Relaxed structures: Ge3Si

The amount of Sb in Ge3Si was varied, by putting it in place of one Si atom (site 1 of 3) in cells of 72, 36 and 24 atoms. In each cell the atoms and the lattice relaxed.

Ge3Si (P3), relaxed in r2SCAN:
{"group": "P3", "cell": {"a": 6.841, "c": 6.525}, "sites": [["Ge", "1b", "1/3", "2/3", 0.5606], ["Ge", "1b", "1/3", "2/3", 0.938], ["Ge", "1c", "2/3", "1/3", 0.5687], ["Ge", "3d", 0.328, 0.0016, 0.4382], ["Ge", "3d", 0.332, 0.0056, 0.0602], ["Si", "1a", 0, 0, 0.5676], ["Si", "1a", 0, 0, 0.9313], ["Si", "1c", "2/3", "1/3", 0.9386]]}

Ge3Si (P3), relaxed in PBEsol:
{"group": "P3", "cell": {"a": 6.837, "c": 6.515}, "sites": [["Ge", "1b", "1/3", "2/3", 0.5604], ["Ge", "1b", "1/3", "2/3", 0.9382], ["Ge", "1c", "2/3", "1/3", 0.5688], ["Ge", "3d", 0.3278, 0.0017, 0.4383], ["Ge", "3d", 0.3319, 0.0058, 0.06], ["Si", "1a", 0, 0, 0.5678], ["Si", "1a", 0, 0, 0.9311], ["Si", "1c", "2/3", "1/3", 0.9388]]}

Ge3Si (P3), relaxed in HSE06:
{"group": "P3", "cell": {"a": 6.851, "c": 6.531}, "sites": [["Ge", "1b", "1/3", "2/3", 0.5605], ["Ge", "1b", "1/3", "2/3", 0.9381], ["Ge", "1c", "2/3", "1/3", 0.5686], ["Ge", "3d", 0.3278, 0.0016, 0.4383], ["Ge", "3d", 0.3319, 0.0058, 0.0601], ["Si", "1a", 0, 0, 0.5678], ["Si", "1a", 0, 0, 0.9312], ["Si", "1c", "2/3", "1/3", 0.9387]]}

Sb substituting for Si (site 1 of 3) in Ge3Si (P3), 5.56% Sb, relaxed in r2SCAN:
{"group": "R3", "cell": {"a": 11.927, "c": 39.121}, "sites": [["Ge", "9b", 0.0001, 0.3339, 0.0101], ["Ge", "9b", 0.0007, 0.6668, 0.2388], ["Ge", "9b", 0.0008, 0.334, 0.2403], ["Ge", "9b", 0.0013, 0.6673, 0.0717], ["Ge", "9b", 0.0014, 0.3339, 0.073], ["Ge", "9b", 0.0042, 0.3349, 0.1772], ["Ge", "9b", 0.095, 0.55, 0.4883], ["Ge", "9b", 0.1064, 0.8875, 0.4898], ["Ge", "9b", 0.1066, 0.8877, 0.1566], ["Ge", "9b", 0.1066, 0.8875, 0.3233], ["Ge", "9b", 0.1068, 0.8874, 0.657], ["Ge", "9b", 0.1072, 0.887, 0.9906], ["Ge", "9b", 0.1077, 0.8904, 0.5937], ["Ge", "9b", 0.1079, 0.8902, 0.0934], ["Ge", "9b", 0.108, 0.8901, 0.2602], ["Ge", "9b", 0.1081, 0.8902, 0.4267], ["Ge", "9b", 0.1093, 0.8891, 0.759], ["Ge", "9b", 0.1099, 0.8883, 0.9276], ["Sb", "3a", 0, 0, 0.8447], ["Si", "3a", 0, 0, 0.0113], ["Si", "3a", 0, 0, 0.0721], ["Si", "3a", 0, 0, 0.1781], ["Si", "3a", 0, 0, 0.2388], ["Si", "3a", 0, 0, 0.3447], ["Si", "3a", 0, 0, 0.4054], ["Si", "3a", 0, 0, 0.5115], ["Si", "3a", 0, 0, 0.5722], ["Si", "3a", 0, 0, 0.6783], ["Si", "3a", 0, 0, 0.7393], ["Si", "3a", 0, 0, 0.9105], ["Si", "9b", 0.0002, 0.6663, 0.0101], ["Si", "9b", 0.0038, 0.6694, 0.1771]]}

Sb substituting for Si (site 1 of 3) in Ge3Si (P3), 5.56% Sb, relaxed in PBEsol:
{"group": "R3", "cell": {"a": 11.93, "c": 39.003}, "sites": [["Ge", "9b", 0.0002, 0.334, 0.01], ["Ge", "9b", 0.0009, 0.6668, 0.2389], ["Ge", "9b", 0.0009, 0.3341, 0.2404], ["Ge", "9b", 0.0014, 0.6673, 0.0717], ["Ge", "9b", 0.0016, 0.334, 0.0731], ["Ge", "9b", 0.0044, 0.3351, 0.1772], ["Ge", "9b", 0.0948, 0.5499, 0.4883], ["Ge", "9b", 0.1062, 0.8876, 0.4898], ["Ge", "9b", 0.1065, 0.8878, 0.1566], ["Ge", "9b", 0.1065, 0.8875, 0.3234], ["Ge", "9b", 0.1066, 0.8874, 0.6571], ["Ge", "9b", 0.1072, 0.887, 0.9907], ["Ge", "9b", 0.1077, 0.8905, 0.5938], ["Ge", "9b", 0.1078, 0.8902, 0.0933], ["Ge", "9b", 0.1079, 0.8902, 0.2601], ["Ge", "9b", 0.1081, 0.8903, 0.4266], ["Ge", "9b", 0.1093, 0.8892, 0.7588], ["Ge", "9b", 0.1099, 0.8882, 0.9275], ["Sb", "3a", 0, 0, 0.8447], ["Si", "3a", 0, 0, 0.0112], ["Si", "3a", 0, 0, 0.072], ["Si", "3a", 0, 0, 0.1781], ["Si", "3a", 0, 0, 0.2388], ["Si", "3a", 0, 0, 0.3446], ["Si", "3a", 0, 0, 0.4054], ["Si", "3a", 0, 0, 0.5115], ["Si", "3a", 0, 0, 0.5722], ["Si", "3a", 0, 0, 0.6783], ["Si", "3a", 0, 0, 0.7393], ["Si", "3a", 0, 0, 0.9107], ["Si", "9b", 0.0002, 0.6663, 0.0099], ["Si", "9b", 0.0039, 0.6693, 0.1771]]}

Sb substituting for Si (site 1 of 3) in Ge3Si (P3), 5.56% Sb, relaxed in HSE06:
{"group": "R3", "cell": {"a": 11.956, "c": 39.125}, "sites": [["Ge", "9b", 0.0002, 0.3327, 0.4263], ["Ge", "9b", 0.0003, 0.6674, 0.4277], ["Ge", "9b", 0.0005, 0.3335, 0.3233], ["Ge", "9b", 0.0006, 0.3346, 0.2602], ["Ge", "9b", 0.0006, 0.666, 0.2616], ["Ge", "9b", 0.0017, 0.3376, 0.1562], ["Ge", "9b", 0.2118, 0.7829, 0.8449], ["Ge", "9b", 0.2173, 0.1096, 0.4063], ["Ge", "9b", 0.2176, 0.1097, 0.7398], ["Ge", "9b", 0.2176, 0.1097, 0.9067], ["Ge", "9b", 0.2179, 0.1098, 0.5734], ["Ge", "9b", 0.2187, 0.1124, 0.5102], ["Ge", "9b", 0.2188, 0.1122, 0.8434], ["Ge", "9b", 0.2191, 0.1125, 0.6766], ["Ge", "9b", 0.2192, 0.1125, 0.343], ["Ge", "9b", 0.2201, 0.1109, 0.2411], ["Ge", "9b", 0.2201, 0.113, 0.0094], ["Ge", "9b", 0.2216, 0.1116, 0.0725], ["Sb", "3a", 0, 0, 0.1555], ["Si", "3a", 0, 0, 0.0896], ["Si", "3a", 0, 0, 0.2607], ["Si", "3a", 0, 0, 0.3217], ["Si", "3a", 0, 0, 0.4278], ["Si", "3a", 0, 0, 0.4885], ["Si", "3a", 0, 0, 0.5946], ["Si", "3a", 0, 0, 0.6554], ["Si", "3a", 0, 0, 0.7612], ["Si", "3a", 0, 0, 0.8219], ["Si", "3a", 0, 0, 0.928], ["Si", "3a", 0, 0, 0.9887], ["Si", "9b", 0.0005, 0.667, 0.3233], ["Si", "9b", 0.0013, 0.6641, 0.1563]]}

Sb substituting for Si (site 1 of 3) in Ge3Si (P3), 11.1% Sb, relaxed in r2SCAN:
{"group": "R3", "cell": {"a": 11.928, "c": 19.718}, "sites": [["Ge", "9b", 0.0012, 0.6672, 0.81], ["Ge", "9b", 0.0012, 0.3341, 0.8128], ["Ge", "9b", 0.0034, 0.3347, 0.0211], ["Ge", "9b", 0.0955, 0.5506, 0.3094], ["Ge", "9b", 0.1061, 0.8875, 0.313], ["Ge", "9b", 0.1066, 0.8872, 0.981], ["Ge", "9b", 0.1078, 0.8903, 0.1872], ["Ge", "9b", 0.109, 0.8894, 0.5181], ["Ge", "9b", 0.1097, 0.8885, 0.8556], ["Sb", "3a", 0, 0, 0.69], ["Si", "3a", 0, 0, 0.0236], ["Si", "3a", 0, 0, 0.1439], ["Si", "3a", 0, 0, 0.3568], ["Si", "3a", 0, 0, 0.4775], ["Si", "3a", 0, 0, 0.8206], ["Si", "9b", 0.0032, 0.6686, 0.021]]}

Sb substituting for Si (site 1 of 3) in Ge3Si (P3), 11.1% Sb, relaxed in PBEsol:
{"group": "R3", "cell": {"a": 11.929, "c": 19.666}, "sites": [["Ge", "9b", 0.0011, 0.6672, 0.8101], ["Ge", "9b", 0.0012, 0.3342, 0.813], ["Ge", "9b", 0.0036, 0.3349, 0.021], ["Ge", "9b", 0.0952, 0.5505, 0.3095], ["Ge", "9b", 0.106, 0.8876, 0.313], ["Ge", "9b", 0.1064, 0.8871, 0.9811], ["Ge", "9b", 0.1076, 0.8904, 0.187], ["Ge", "9b", 0.1088, 0.8895, 0.518], ["Ge", "9b", 0.1097, 0.8885, 0.8556], ["Sb", "3a", 0, 0, 0.6899], ["Si", "3a", 0, 0, 0.0234], ["Si", "3a", 0, 0, 0.1437], ["Si", "3a", 0, 0, 0.3569], ["Si", "3a", 0, 0, 0.4776], ["Si", "3a", 0, 0, 0.8209], ["Si", "9b", 0.0033, 0.6685, 0.0209]]}

Sb substituting for Si (site 1 of 3) in Ge3Si (P3), 11.1% Sb, relaxed in HSE06:
{"group": "R3", "cell": {"a": 11.962, "c": 19.674}, "sites": [["Ge", "9b", 0.0011, 0.6672, 0.8102], ["Ge", "9b", 0.0011, 0.3341, 0.8131], ["Ge", "9b", 0.0036, 0.3349, 0.021], ["Ge", "9b", 0.0956, 0.5506, 0.3097], ["Ge", "9b", 0.106, 0.8875, 0.3132], ["Ge", "9b", 0.1065, 0.8872, 0.9811], ["Ge", "9b", 0.1077, 0.8903, 0.1869], ["Ge", "9b", 0.1089, 0.8894, 0.5179], ["Ge", "9b", 0.1095, 0.8886, 0.8553], ["Sb", "3a", 0, 0, 0.6896], ["Si", "3a", 0, 0, 0.0233], ["Si", "3a", 0, 0, 0.144], ["Si", "3a", 0, 0, 0.3567], ["Si", "3a", 0, 0, 0.4778], ["Si", "3a", 0, 0, 0.8204], ["Si", "9b", 0.0032, 0.6686, 0.0209]]}

Sb substituting for Si (site 1 of 3) in Ge3Si (P3), 16.7% Sb, relaxed in r2SCAN:
24
Lattice="6.9325 0 0 -3.4663 6.0037 0 0 0 13.0982" pbc="T T T"
Ge 2.284 0.035 0.365
Ge 5.76 1.961 0.365
Ge 2.355 4.008 0.365
Ge 2.291 0.01 2.843
Ge 5.778 1.979 2.843
Ge 2.33 4.015 2.843
Si 0 0 3.536
Ge 0 4.002 3.641
Ge 3.466 2.001 3.702
Sb 0 0 6.112
Si 3.466 2.001 6.116
Ge 0 4.002 6.108
Ge 2.481 0.035 7.017
Ge 5.661 2.131 7.017
Ge 2.256 3.837 7.017
Ge 2.289 0.01 9.477
Ge 5.779 1.978 9.477
Ge 2.33 4.016 9.477
Si 0 0 10.244
Ge 3.466 2.001 10.305
Ge 0 4.002 10.252
Si 0 0 12.637
Si 3.466 2.001 12.71
Ge 0 4.002 12.71

Sb substituting for Si (site 1 of 3) in Ge3Si (P3), 16.7% Sb, relaxed in PBEsol:
24
Lattice="6.9305 0 0 -3.4653 6.002 0 0 0 13.088" pbc="T T T"
Ge 2.281 0.037 0.36
Ge 5.758 1.957 0.36
Ge 2.357 4.008 0.36
Ge 2.29 0.011 2.836
Ge 5.776 1.978 2.836
Ge 2.329 4.013 2.836
Si 0 0 3.527
Ge 0 4.001 3.63
Ge 3.465 2.001 3.691
Sb 0 0 6.105
Si 3.465 2.001 6.104
Ge 0 4.001 6.098
Ge 2.478 0.036 7.015
Ge 5.66 2.128 7.015
Ge 2.257 3.838 7.015
Ge 2.286 0.011 9.478
Ge 5.778 1.974 9.478
Ge 2.332 4.017 9.478
Si 0 0 10.243
Ge 0 4.001 10.247
Ge 3.465 2.001 10.304
Si 0 0 12.629
Si 3.465 2.001 12.706
Ge 0 4.001 12.706
